Relaxed structures: In2Ga2P3As

In In2Ga2P3As, a fraction x of the As atoms was replaced by Sb. Every composition used one cell of 24 atoms with 3 of these sites, and the atoms and the lattice relaxed.

In2Ga2P3As (Pm), relaxed in PBEsol (VASP):
{"group": "Pm", "cell": {"a": 4.017, "b": 8.073, "c": 5.738, "beta": 90.03}, "sites": [["As", "1b", 0.9999, 0.5, 0.2285], ["Ga", "2c", 0.0002, 0.243, 0.996], ["In", "1a", 0.4998, 0, 0.496], ["In", "1b", 0.5, 0.5, 0.5136], ["P", "1a", 0.9998, 0, 0.2289], ["P", "2c", 0.5001, 0.2458, 0.7705]]}

In2Ga2P3Sb (Pm), relaxed in PBEsol (VASP):
{"group": "Pm", "cell": {"a": 4.074, "b": 8.265, "c": 5.852, "beta": 90.01}, "sites": [["Ga", "2c", 0.0001, 0.2302, 0.9881], ["In", "1a", 0.5, 0, 0.4872], ["In", "1b", 0.4999, 0.5, 0.544], ["P", "1a", 0, 0, 0.2275], ["P", "2c", 0.5, 0.2372, 0.7682], ["Sb", "1b", 0.9999, 0.5, 0.2285]]}
